Relaxed structures: Ga8TeSe4S3

One point defect at a time was put into Ga8TeSe4S3: Se vacancy (site 2 of 4); Ga-on-Se antisite (site 2 of 4). The perfect cell has 48 atoms. Its lattice was held, and the atoms relaxed.

A neutral Se vacancy (site 2 of 4) in Ga8TeSe4S3 (P3m1), 48-atom cell, relaxed in r2SCAN+D3(BJ):
{"group": "P31m", "cell": {"a": 6.466, "c": 31.933}, "sites": [["Ga", "1a", 0, 0, 0.039], ["Ga", "1a", 0, 0, 0.4634], ["Ga", "1a", 0, 0, 0.5395], ["Ga", "1a", 0, 0, 0.9632], ["Ga", "2b", "1/3", "2/3", 0.0393], ["Ga", "2b", "1/3", "2/3", 0.4639], ["Ga", "2b", "1/3", "2/3", 0.5403], ["Ga", "2b", "1/3", "2/3", 0.9636], ["Ga", "3c", 0, 0.3333, 0.2177], ["Ga", "3c", 0, 0.3333, 0.294], ["Ga", "3c", 0, 0.6793, 0.7805], ["Ga", "3c", 0, 0.7131, 0.7035], ["S", "1a", 0, 0, 0.3254], ["S", "1a", 0, 0, 0.8165], ["S", "2b", "1/3", "2/3", 0.3254], ["S", "2b", "1/3", "2/3", 0.8093], ["S", "3c", 0, 0.6683, 0.5714], ["Se", "1a", 0, 0, 0.1813], ["Se", "2b", "1/3", "2/3", 0.1813], ["Se", "2b", "1/3", "2/3", 0.6712], ["Se", "3c", 0, 0.333, 0.0758], ["Se", "3c", 0, 0.6659, 0.4274], ["Te", "3c", 0, 0.3341, 0.9193]]}

A neutral Se vacancy (site 2 of 4) in Ga8TeSe4S3 (P3m1), 48-atom cell, relaxed in rVV10:
{"group": "P31m", "cell": {"a": 6.616, "c": 31.843}, "sites": [["Ga", "1a", 0, 0, 0.0399], ["Ga", "1a", 0, 0, 0.4621], ["Ga", "1a", 0, 0, 0.54], ["Ga", "1a", 0, 0, 0.9623], ["Ga", "2b", "1/3", "2/3", 0.0403], ["Ga", "2b", "1/3", "2/3", 0.4628], ["Ga", "2b", "1/3", "2/3", 0.5409], ["Ga", "2b", "1/3", "2/3", 0.9628], ["Ga", "3c", 0, 0.3333, 0.2172], ["Ga", "3c", 0, 0.3333, 0.2952], ["Ga", "3c", 0, 0.6778, 0.7816], ["Ga", "3c", 0, 0.7117, 0.7025], ["S", "1a", 0, 0, 0.3271], ["S", "1a", 0, 0, 0.8178], ["S", "2b", "1/3", "2/3", 0.3271], ["S", "2b", "1/3", "2/3", 0.8113], ["S", "3c", 0, 0.6686, 0.5725], ["Se", "1a", 0, 0, 0.1799], ["Se", "2b", "1/3", "2/3", 0.1799], ["Se", "2b", "1/3", "2/3", 0.6691], ["Se", "3c", 0, 0.3329, 0.0777], ["Se", "3c", 0, 0.6658, 0.4253], ["Te", "3c", 0, 0.3343, 0.9175]]}

A neutral Ga-on-Se antisite (site 2 of 4) in Ga8TeSe4S3 (P3m1), 48-atom cell, spin-polarized, relaxed in r2SCAN+D3(BJ):
{"group": "P31m", "cell": {"a": 6.466, "c": 31.933}, "sites": [["Ga", "1a", 0, 0, 0.0396], ["Ga", "1a", 0, 0, 0.4615], ["Ga", "1a", 0, 0, 0.5376], ["Ga", "1a", 0, 0, 0.6872], ["Ga", "1a", 0, 0, 0.9639], ["Ga", "2b", "1/3", "2/3", 0.0394], ["Ga", "2b", "1/3", "2/3", 0.4624], ["Ga", "2b", "1/3", "2/3", 0.5388], ["Ga", "2b", "1/3", "2/3", 0.9637], ["Ga", "3c", 0, 0.3333, 0.2171], ["Ga", "3c", 0, 0.3333, 0.2933], ["Ga", "3c", 0, 0.642, 0.7052], ["Ga", "3c", 0, 0.655, 0.782], ["S", "1a", 0, 0, 0.3247], ["S", "1a", 0, 0, 0.81], ["S", "2b", "1/3", "2/3", 0.3246], ["S", "2b", "1/3", "2/3", 0.8159], ["S", "3c", 0, 0.6691, 0.5697], ["Se", "1a", 0, 0, 0.1807], ["Se", "2b", "1/3", "2/3", 0.1807], ["Se", "2b", "1/3", "2/3", 0.667], ["Se", "3c", 0, 0.3336, 0.076], ["Se", "3c", 0, 0.6655, 0.4258], ["Te", "3c", 0, 0.3328, 0.9193]]}

A neutral Ga-on-Se antisite (site 2 of 4) in Ga8TeSe4S3 (P3m1), 48-atom cell, spin-polarized, relaxed in rVV10:
{"group": "P31m", "cell": {"a": 6.616, "c": 31.843}, "sites": [["Ga", "1a", 0, 0, 0.0403], ["Ga", "1a", 0, 0, 0.4605], ["Ga", "1a", 0, 0, 0.5381], ["Ga", "1a", 0, 0, 0.6807], ["Ga", "1a", 0, 0, 0.9629], ["Ga", "2b", "1/3", "2/3", 0.0402], ["Ga", "2b", "1/3", "2/3", 0.4616], ["Ga", "2b", "1/3", "2/3", 0.5397], ["Ga", "2b", "1/3", "2/3", 0.9627], ["Ga", "3c", 0, 0.3333, 0.2166], ["Ga", "3c", 0, 0.3333, 0.2946], ["Ga", "3c", 0, 0.6496, 0.7043], ["Ga", "3c", 0, 0.6598, 0.7831], ["S", "1a", 0, 0, 0.3265], ["S", "1a", 0, 0, 0.8137], ["S", "2b", "1/3", "2/3", 0.3264], ["S", "2b", "1/3", "2/3", 0.8171], ["S", "3c", 0, 0.6701, 0.5711], ["Se", "1a", 0, 0, 0.1793], ["Se", "2b", "1/3", "2/3", 0.1794], ["Se", "2b", "1/3", "2/3", 0.6663], ["Se", "3c", 0, 0.3334, 0.0778], ["Se", "3c", 0, 0.6652, 0.424], ["Te", "3c", 0, 0.333, 0.9173]]}
